Relaxed structures: BiTaSe4

Biaxial strain was applied to BiTaSe4 in the (0001) plane. Positive strain is tensile. The atoms and the rest of the lattice relaxed, so that the only stress is the imposed one.

BiTaSe4 (P-6m2), -3% biaxial strain in the (0001) plane, relaxed in PBE+D3(BJ) (GPAW):
{"group": "P-6m2", "cell": {"a": 3.449, "c": 13.428}, "sites": [["Bi", "1e", "2/3", "1/3", 0], ["Se", "2g", 0, 0, 0.1553], ["Se", "2i", "2/3", "1/3", 0.3753], ["Ta", "1b", 0, 0, 0.5]]}

BiTaSe4 (P-6m2), +3% biaxial strain in the (0001) plane, relaxed in PBE+D3(BJ) (GPAW):
{"group": "P-6m2", "cell": {"a": 3.662, "c": 12.845}, "sites": [["Bi", "1e", "2/3", "1/3", 0], ["Se", "2g", 0, 0, 0.1524], ["Se", "2i", "2/3", "1/3", 0.375], ["Ta", "1b", 0, 0, 0.5]]}

BiTaSe4 (P-6m2), +3% biaxial strain in the (0001) plane, other dimensions held, relaxed in PBE+D3(BJ) (GPAW):
{"group": "P-6m2", "cell": {"a": 3.662, "c": 13.202}, "sites": [["Bi", "1e", "2/3", "1/3", 0], ["Se", "2g", 0, 0, 0.1491], ["Se", "2i", "2/3", "1/3", 0.3779], ["Ta", "1b", 0, 0, 0.5]]}
